Relaxed structures: In3Ga2N5

In In3Ga2N5, one Ga atom in 10 was replaced by Al or Ge. All runs used one cell of 50 atoms, in which the atoms and the lattice relaxed.

In3Ga2N5 (I-4m2), relaxed in r2SCAN+D3(BJ)-ATM:
{"group": "I-4m2", "cell": {"a": 3.371, "c": 24.112}, "sites": [["Ga", "4e", 0, 0, 0.2069], ["In", "2a", 0, 0, 0], ["In", "4e", 0, 0, 0.3909], ["N", "2d", 0, 0.5, 0.75], ["N", "4f", 0, 0.5, 0.164], ["N", "4f", 0, 0.5, 0.5546]]}

In3Ga2N5 (I-4m2), relaxed in HSE06:
{"group": "I-4m2", "cell": {"a": 3.375, "c": 24.082}, "sites": [["Ga", "4e", 0, 0, 0.2067], ["In", "2a", 0, 0, 0], ["In", "4e", 0, 0, 0.3912], ["N", "2d", 0, 0.5, 0.75], ["N", "4f", 0, 0.5, 0.1634], ["N", "4f", 0, 0.5, 0.5544]]}

In3Ga2N5 (I-4m2), relaxed in PBE0:
{"group": "I-4m2", "cell": {"a": 3.374, "c": 24.076}, "sites": [["Ga", "4f", 0, 0.5, 0.0433], ["In", "2c", 0, 0.5, 0.25], ["In", "4f", 0, 0.5, 0.6412], ["N", "2a", 0, 0, 0], ["N", "4e", 0, 0, 0.1956], ["N", "4e", 0, 0, 0.4134]]}

Al substituting for Ga in In3Ga2N5 (I-4m2), 1 in 10, relaxed in r2SCAN:
50
Lattice="3.375 6.7495 0 6.7499 -3.3747 0 5.0625 1.6874 -12.0666" pbc="T T T"
In 5.063 1.69 -12.063
In 11.812 1.685 -12.063
In 8.439 5.064 -12.062
In 11.811 5.061 -12.062
N 8.438 0.001 -10.747
N 11.812 0 -10.737
N 8.437 3.374 -10.747
N 11.808 3.372 -10.743
N 8.442 6.753 -10.743
In 6.755 0.006 -9.423
In 10.121 0.009 -9.423
In 6.753 3.366 -9.423
In 10.12 3.369 -9.423
In 6.75 6.749 -9.43
N 10.133 -1.686 -8.107
N 6.797 1.686 -8.076
N 10.078 1.689 -8.076
N 6.741 5.061 -8.107
N 10.125 5.062 -8.106
Ga 8.441 -1.675 -7.073
Ga 5.075 1.685 -7.077
Al 8.437 1.687 -7.075
Ga 8.434 5.049 -7.073
Ga 5.049 5.064 -7.077
N 8.438 0.04 -6.064
N 8.437 3.335 -6.064
N 5.063 -0.006 -6.038
N 5.062 3.375 -6.038
N 11.812 3.38 -6.038
Ga 6.756 0.003 -5.003
Ga 10.12 0.005 -5.003
Ga 6.755 3.37 -5.003
Ga 10.119 3.372 -5.003
Ga 6.75 6.749 -4.999
N 6.75 -1.687 -3.969
N 3.372 1.691 -3.965
N 6.749 1.686 -3.959
N 10.126 1.688 -3.959
N 6.753 5.058 -3.965
In 8.435 -1.687 -2.637
In 5.06 1.689 -2.636
In 8.437 1.687 -2.632
In 5.065 5.061 -2.636
In 8.44 5.062 -2.637
N 1.686 0 -1.318
N 5.064 0 -1.318
N 8.437 -0.001 -1.314
N 5.062 3.375 -1.316
N 8.437 3.376 -1.314
In 3.375 0 -0.001

Al substituting for Ga in In3Ga2N5 (I-4m2), 1 in 10, relaxed in PBEsol:
50
Lattice="3.3714 6.7423 0 6.743 -3.3712 0 5.0572 1.6856 -12.0403" pbc="T T T"
In 5.058 1.688 -12.036
In 11.8 1.683 -12.036
In 8.43 5.058 -12.036
In 11.799 5.055 -12.036
N 8.43 0.001 -10.726
N 11.8 0 -10.716
N 8.428 3.37 -10.726
N 11.795 3.368 -10.721
N 8.434 6.745 -10.721
In 6.748 0.006 -9.407
In 10.111 0.008 -9.407
In 6.746 3.363 -9.407
In 10.11 3.365 -9.407
In 6.743 6.742 -9.414
N 10.122 -1.685 -8.095
N 6.786 1.684 -8.065
N 10.072 1.687 -8.065
N 6.735 5.056 -8.095
N 10.114 5.057 -8.094
Ga 8.432 -1.674 -7.061
Ga 5.069 1.683 -7.065
Al 8.429 1.686 -7.063
Ga 8.425 5.045 -7.061
Ga 5.046 5.059 -7.065
N 5.058 -0.005 -6.024
N 8.43 0.037 -6.05
N 8.428 3.334 -6.05
N 5.057 3.371 -6.025
N 11.8 3.376 -6.024
Ga 6.748 0.003 -4.989
Ga 10.11 0.004 -4.988
Ga 6.747 3.367 -4.988
Ga 10.109 3.368 -4.989
Ga 6.743 6.742 -4.984
N 6.743 -1.686 -3.955
N 3.369 1.689 -3.951
N 6.746 5.053 -3.951
N 6.743 1.685 -3.945
N 10.115 1.687 -3.945
In 8.427 -1.685 -2.627
In 5.055 1.687 -2.626
In 8.429 1.686 -2.622
In 5.059 5.056 -2.626
In 8.431 5.056 -2.627
N 1.685 0 -1.313
N 5.058 0 -1.313
N 8.429 -0.001 -1.309
N 5.057 3.371 -1.311
N 8.429 3.372 -1.309
In 3.371 0 -0.001

Al substituting for Ga in In3Ga2N5 (I-4m2), 1 in 10, relaxed in r2SCAN+D3(BJ)-ATM:
50
Lattice="3.3673 6.7341 0 6.7346 -3.3671 0 5.051 1.6835 -12.0402" pbc="T T T"
In 5.051 1.686 -12.036
In 11.785 1.681 -12.036
In 11.784 5.049 -12.036
In 8.42 5.052 -12.036
N 8.419 0.001 -10.723
N 11.786 0 -10.713
N 8.417 3.366 -10.723
N 11.781 3.364 -10.718
N 8.423 6.737 -10.718
In 6.739 0.006 -9.401
In 10.098 0.009 -9.401
In 6.738 3.358 -9.401
In 10.097 3.361 -9.401
In 6.735 6.734 -9.408
N 10.11 -1.682 -8.088
N 6.781 1.682 -8.057
N 10.055 1.685 -8.057
N 6.726 5.049 -8.088
N 10.102 5.051 -8.087
Ga 8.422 -1.671 -7.056
Ga 5.064 1.681 -7.061
Al 8.418 1.684 -7.059
Ga 8.415 5.038 -7.056
Ga 5.038 5.053 -7.061
N 8.419 0.04 -6.051
N 8.417 3.327 -6.051
N 5.052 -0.006 -6.025
N 5.051 3.367 -6.025
N 11.785 3.373 -6.025
Ga 6.74 0.003 -4.993
Ga 10.097 0.005 -4.993
Ga 6.739 3.362 -4.993
Ga 10.096 3.364 -4.993
Ga 6.735 6.734 -4.989
N 6.735 -1.684 -3.962
N 3.364 1.687 -3.958
N 6.734 1.682 -3.951
N 10.103 1.685 -3.951
N 6.738 5.047 -3.958
In 8.416 -1.683 -2.632
In 5.048 1.685 -2.632
In 8.418 1.684 -2.627
In 5.054 5.049 -2.632
In 8.42 5.05 -2.632
N 1.683 0 -1.316
N 5.052 0 -1.316
N 8.418 -0.001 -1.312
N 5.051 3.367 -1.314
N 8.418 3.368 -1.312
In 3.367 0 -0.001

Al substituting for Ga in In3Ga2N5 (I-4m2), 1 in 10, relaxed in HSE06:
50
Lattice="3.3718 6.7432 0 6.7435 -3.3716 0 5.0576 1.6858 -12.0231" pbc="T T T"
In 5.058 1.688 -12.019
In 11.801 1.683 -12.019
In 8.431 5.059 -12.019
In 11.8 5.056 -12.019
N 8.43 0.001 -10.712
N 11.801 0 -10.701
N 8.428 3.371 -10.712
N 11.796 3.368 -10.707
N 8.435 6.746 -10.707
In 6.749 0.006 -9.395
In 10.111 0.008 -9.395
In 6.748 3.363 -9.395
In 10.11 3.366 -9.395
In 6.744 6.743 -9.403
N 10.124 -1.685 -8.09
N 6.789 1.685 -8.059
N 10.07 1.687 -8.059
N 6.735 5.056 -8.09
N 10.115 5.057 -8.089
Ga 8.433 -1.674 -7.052
Ga 5.07 1.683 -7.055
Al 8.429 1.686 -7.055
Ga 8.426 5.045 -7.052
Ga 5.045 5.06 -7.055
N 5.058 -0.006 -6.016
N 8.43 0.039 -6.042
N 8.429 3.332 -6.042
N 5.058 3.372 -6.016
N 11.801 3.377 -6.016
Ga 6.749 0.004 -4.981
Ga 10.111 0.006 -4.981
Ga 6.748 3.366 -4.981
Ga 10.11 3.368 -4.981
Ga 6.744 6.743 -4.976
N 6.744 -1.686 -3.943
N 3.368 1.69 -3.939
N 6.743 1.685 -3.932
N 10.116 1.687 -3.932
N 6.747 5.053 -3.939
In 8.427 -1.686 -2.621
In 5.055 1.687 -2.62
In 8.429 1.686 -2.615
In 5.06 5.056 -2.62
In 8.432 5.057 -2.621
N 1.685 0 -1.31
N 5.059 0 -1.31
N 8.429 -0.001 -1.306
N 5.058 3.372 -1.308
N 8.43 3.373 -1.306
In 3.372 0 -0.001

Al substituting for Ga in In3Ga2N5 (I-4m2), 1 in 10, relaxed in PBE0:
50
Lattice="3.3705 6.7407 0 6.741 -3.3704 0 5.0558 1.6852 -12.02" pbc="T T T"
In 5.056 1.688 -12.016
In 11.796 1.683 -12.016
In 8.428 5.057 -12.016
In 11.796 5.054 -12.016
N 8.427 0.001 -10.71
N 11.797 0 -10.699
N 8.425 3.37 -10.71
N 11.792 3.367 -10.704
N 8.431 6.744 -10.704
In 6.747 0.006 -9.393
In 10.108 0.008 -9.393
In 6.745 3.362 -9.393
In 10.106 3.365 -9.393
In 6.741 6.741 -9.401
N 10.12 -1.684 -8.088
N 6.786 1.684 -8.057
N 10.066 1.686 -8.057
N 6.733 5.055 -8.088
N 10.112 5.056 -8.087
Ga 8.43 -1.673 -7.051
Ga 5.068 1.683 -7.053
Al 8.426 1.685 -7.053
Ga 8.423 5.043 -7.051
Ga 5.043 5.058 -7.053
N 5.056 -0.006 -6.015
N 8.427 0.039 -6.04
N 8.425 3.331 -6.04
N 5.056 3.37 -6.014
N 11.796 3.376 -6.015
Ga 6.746 0.004 -4.98
Ga 10.107 0.006 -4.979
Ga 6.746 3.365 -4.979
Ga 10.106 3.367 -4.98
Ga 6.741 6.741 -4.975
N 6.741 -1.685 -3.942
N 3.367 1.689 -3.938
N 6.741 1.684 -3.931
N 10.112 1.686 -3.931
N 6.744 5.052 -3.938
In 8.424 -1.685 -2.62
In 5.053 1.686 -2.62
In 8.426 1.685 -2.615
In 5.058 5.054 -2.62
In 8.429 5.055 -2.62
N 1.684 0 -1.31
N 5.057 0 -1.31
N 8.426 -0.001 -1.306
N 5.056 3.37 -1.308
N 8.427 3.372 -1.306
In 3.371 0 -0.001

Ge substituting for Ga in In3Ga2N5 (I-4m2), 1 in 10, relaxed in r2SCAN:
50
Lattice="3.3801 6.7499 0 6.7601 -3.3749 0 5.0701 1.6875 -12.1207" pbc="T T T"
N 8.452 -0.001 -10.8
N 11.83 0 -10.779
N 8.449 3.376 -10.8
N 11.826 3.367 -10.784
N 8.454 6.758 -10.784
In 6.769 -0.009 -9.494
In 10.133 -0.009 -9.492
In 6.767 3.384 -9.492
In 10.132 3.384 -9.494
In 6.76 6.75 -9.483
N 10.155 -1.682 -8.138
N 6.833 1.686 -8.106
N 10.067 1.689 -8.106
N 6.745 5.057 -8.138
N 10.14 5.062 -8.137
Ga 8.456 -1.69 -7.126
Ga 5.069 1.685 -7.091
Ge 8.45 1.687 -7.105
Ga 5.072 5.065 -7.091
Ga 8.444 5.065 -7.126
N 5.069 -0.009 -6.068
N 8.45 0.063 -6.085
N 8.45 3.312 -6.085
N 5.07 3.375 -6.065
N 11.831 3.384 -6.068
Ga 6.739 0.006 -5.003
Ga 10.157 0.01 -4.997
Ga 6.743 3.365 -4.997
Ga 10.161 3.369 -5.003
Ga 6.76 6.75 -5.013
N 6.76 -1.687 -4.001
N 3.371 1.694 -3.993
N 6.754 1.684 -3.975
N 10.146 1.691 -3.975
N 6.769 5.056 -3.993
In 8.446 -1.685 -2.64
In 5.06 1.688 -2.635
In 8.45 1.687 -2.635
In 5.08 5.062 -2.635
In 8.454 5.06 -2.64
N 1.689 0.003 -1.328
N 5.071 -0.003 -1.328
N 8.448 0 -1.323
N 5.07 3.375 -1.323
N 8.452 3.375 -1.323
In 0.002 0.003 -0.001
In 3.38 0 -0.008
In 6.758 -0.003 -0.001
In 3.379 3.383 -0.003
In 6.761 3.367 -0.003

Ge substituting for Ga in In3Ga2N5 (I-4m2), 1 in 10, relaxed in PBEsol:
50
Lattice="3.3763 6.7426 0 6.7527 -3.3714 0 5.0645 1.6856 -12.0926" pbc="T T T"
N 8.442 -0.001 -10.778
N 11.817 0 -10.757
N 8.439 3.372 -10.778
N 11.813 3.364 -10.762
N 8.445 6.75 -10.762
In 6.761 -0.01 -9.477
In 10.122 -0.009 -9.475
In 6.76 3.381 -9.475
In 10.12 3.381 -9.477
In 6.753 6.743 -9.465
N 10.144 -1.68 -8.125
N 6.821 1.684 -8.096
N 10.06 1.687 -8.096
N 6.737 5.051 -8.125
N 10.129 5.057 -8.125
Ga 8.447 -1.688 -7.114
Ga 5.063 1.683 -7.079
Ge 8.441 1.686 -7.092
Ga 5.066 5.06 -7.079
Ga 8.435 5.059 -7.114
N 5.064 -0.009 -6.053
N 8.441 0.059 -6.07
N 8.441 3.312 -6.07
N 5.064 3.371 -6.05
N 11.818 3.381 -6.053
Ga 6.732 0.005 -4.987
Ga 10.146 0.009 -4.981
Ga 6.736 3.362 -4.981
Ga 10.15 3.366 -4.987
Ga 6.753 6.743 -4.998
N 6.753 -1.686 -3.984
N 3.367 1.692 -3.976
N 6.747 1.683 -3.96
N 10.134 1.689 -3.96
N 6.762 5.051 -3.976
In 8.437 -1.683 -2.629
In 5.055 1.686 -2.625
In 8.441 1.686 -2.624
In 5.074 5.057 -2.625
In 8.444 5.054 -2.629
N 1.687 0.003 -1.322
N 5.065 -0.003 -1.322
N 8.439 0 -1.318
N 5.064 3.371 -1.318
N 8.443 3.371 -1.318
In 0.001 0.003 -0.001
In 3.376 0 -0.009
In 6.751 -0.003 -0.001
In 3.376 3.379 -0.003
In 6.753 3.364 -0.003

Ge substituting for Ga in In3Ga2N5 (I-4m2), 1 in 10, relaxed in r2SCAN+D3(BJ)-ATM:
50
Lattice="3.3722 6.7344 0 6.7444 -3.3672 0 5.0583 1.6836 -12.0944" pbc="T T T"
N 8.432 -0.001 -10.776
N 11.803 0 -10.755
N 8.429 3.368 -10.776
N 11.799 3.359 -10.76
N 8.434 6.742 -10.76
In 6.753 -0.009 -9.472
In 10.11 -0.009 -9.471
In 6.751 3.376 -9.471
In 10.108 3.376 -9.472
In 6.744 6.734 -9.461
N 10.132 -1.678 -8.119
N 6.817 1.682 -8.088
N 10.044 1.685 -8.088
N 6.729 5.045 -8.119
N 10.117 5.051 -8.118
Ga 8.436 -1.686 -7.11
Ga 5.057 1.681 -7.076
Ge 8.43 1.684 -7.089
Ga 5.059 5.053 -7.076
Ga 8.425 5.053 -7.11
N 5.058 -0.009 -6.055
N 8.431 0.062 -6.072
N 8.43 3.305 -6.072
N 5.058 3.367 -6.052
N 11.803 3.376 -6.055
Ga 6.723 0.005 -4.993
Ga 10.133 0.009 -4.987
Ga 6.728 3.358 -4.987
Ga 10.137 3.362 -4.993
Ga 6.744 6.734 -5.003
N 6.744 -1.684 -3.994
N 3.363 1.69 -3.985
N 6.739 1.68 -3.968
N 10.122 1.687 -3.968
N 6.754 5.044 -3.985
In 8.427 -1.681 -2.635
In 5.048 1.684 -2.63
In 8.43 1.684 -2.63
In 8.434 5.048 -2.635
In 5.069 5.051 -2.63
N 1.685 0.003 -1.326
N 5.059 -0.003 -1.326
N 8.428 0 -1.321
N 5.058 3.367 -1.321
N 8.433 3.367 -1.321
In 0.002 0.003 -0.001
In 3.372 0 -0.008
In 6.743 -0.003 -0.001
In 3.372 3.375 -0.003
In 6.745 3.36 -0.003
